Relaxed structures: NbWMo2Si8

One point defect at a time was put into NbWMo2Si8: Si vacancy (next to 4 Mo, 1 Nb and 5 Si); Nb vacancy. The perfect cell has 48 atoms. Its lattice was held, and the atoms relaxed.

NbWMo2Si8 (P4/mmm), relaxed in PBEsol (VASP):
{"group": "P4/mmm", "cell": {"a": 3.207, "c": 15.852}, "sites": [["Mo", "2g", 0, 0, 0.2464], ["Nb", "1d", 0.5, 0.5, 0.5], ["Si", "2g", 0, 0, 0.0822], ["Si", "2g", 0, 0, 0.4136], ["Si", "2h", 0.5, 0.5, 0.166], ["Si", "2h", 0.5, 0.5, 0.3296], ["W", "1c", 0.5, 0.5, 0]]}

A neutral Si vacancy (next to 4 Mo, 1 Nb and 5 Si) in NbWMo2Si8 (P4/mmm), 48-atom cell, relaxed in r2SCAN (VASP):
{"group": "I4mm", "cell": {"a": 6.437, "c": 31.696}, "sites": [["Mo", "8c", 0.2446, 0.2446, 0.8726], ["Mo", "8c", 0.2499, 0.2499, 0.1269], ["Nb", "2a", 0, 0, 0.5013], ["Nb", "2a", 0, 0, 0.9999], ["Nb", "4b", 0, 0.5, 0.0003], ["Si", "2a", 0, 0, 0.0856], ["Si", "2a", 0, 0, 0.1674], ["Si", "2a", 0, 0, 0.3364], ["Si", "2a", 0, 0, 0.5852], ["Si", "2a", 0, 0, 0.6672], ["Si", "2a", 0, 0, 0.8325], ["Si", "2a", 0, 0, 0.9147], ["Si", "4b", 0, 0.5, 0.0857], ["Si", "4b", 0, 0.5, 0.1673], ["Si", "4b", 0, 0.5, 0.3329], ["Si", "4b", 0, 0.5, 0.4139], ["Si", "8c", 0.2486, 0.2486, 0.2913], ["Si", "8c", 0.2486, 0.2486, 0.0436], ["Si", "8c", 0.2496, 0.2496, 0.9553], ["Si", "8c", 0.2497, 0.2497, 0.7092], ["W", "2a", 0, 0, 0.2501], ["W", "2a", 0, 0, 0.7498], ["W", "4b", 0, 0.5, 0.2496]]}

A neutral Si vacancy (next to 4 Mo, 1 Nb and 5 Si) in NbWMo2Si8 (P4/mmm), 48-atom cell, relaxed in PBEsol (VASP):
{"group": "I4mm", "cell": {"a": 6.413, "c": 31.704}, "sites": [["Mo", "8c", 0.2449, 0.2449, 0.8727], ["Mo", "8c", 0.2498, 0.2498, 0.1268], ["Nb", "2a", 0, 0, 0.5015], ["Nb", "2a", 0, 0, 0.9997], ["Nb", "4b", 0, 0.5, 0.0003], ["Si", "2a", 0, 0, 0.0854], ["Si", "2a", 0, 0, 0.1674], ["Si", "2a", 0, 0, 0.3368], ["Si", "2a", 0, 0, 0.5852], ["Si", "2a", 0, 0, 0.6672], ["Si", "2a", 0, 0, 0.8327], ["Si", "2a", 0, 0, 0.9151], ["Si", "4b", 0, 0.5, 0.0855], ["Si", "4b", 0, 0.5, 0.1672], ["Si", "4b", 0, 0.5, 0.3331], ["Si", "4b", 0, 0.5, 0.4141], ["Si", "8c", 0.2474, 0.2474, 0.4551], ["Si", "8c", 0.2485, 0.2485, 0.2915], ["Si", "8c", 0.2485, 0.2485, 0.0434], ["Si", "8c", 0.2497, 0.2497, 0.7091], ["W", "2a", 0, 0, 0.2502], ["W", "2a", 0, 0, 0.7499], ["W", "4b", 0, 0.5, 0.2496]]}

A neutral Nb vacancy in NbWMo2Si8 (P4/mmm), 48-atom cell, relaxed in r2SCAN (VASP):
{"group": "I4/mmm", "cell": {"a": 6.437, "c": 31.696}, "sites": [["Mo", "16m", 0.2492, 0.2492, 0.3733], ["Nb", "2a", 0, 0, 0], ["Nb", "4c", 0, 0.5, 0], ["Si", "4e", 0, 0, 0.0845], ["Si", "4e", 0, 0, 0.1667], ["Si", "4e", 0, 0, 0.3328], ["Si", "4e", 0, 0, 0.4133], ["Si", "8g", 0, 0.5, 0.0849], ["Si", "8g", 0, 0.5, 0.167], ["Si", "16m", 0.2435, 0.2435, 0.457], ["Si", "16m", 0.2495, 0.2495, 0.2091], ["W", "4d", 0, 0.5, 0.25], ["W", "4e", 0, 0, 0.2502]]}

A neutral Nb vacancy in NbWMo2Si8 (P4/mmm), 48-atom cell, relaxed in PBEsol (VASP):
{"group": "I4/mmm", "cell": {"a": 6.413, "c": 31.704}, "sites": [["Mo", "16m", 0.2494, 0.2494, 0.3734], ["Nb", "2a", 0, 0, 0], ["Nb", "4c", 0, 0.5, 0], ["Si", "4e", 0, 0, 0.0842], ["Si", "4e", 0, 0, 0.1666], ["Si", "4e", 0, 0, 0.3329], ["Si", "4e", 0, 0, 0.4135], ["Si", "8g", 0, 0.5, 0.0847], ["Si", "8g", 0, 0.5, 0.1669], ["Si", "16m", 0.242, 0.242, 0.4573], ["Si", "16m", 0.2494, 0.2494, 0.2089], ["W", "4d", 0, 0.5, 0.25], ["W", "4e", 0, 0, 0.2503]]}
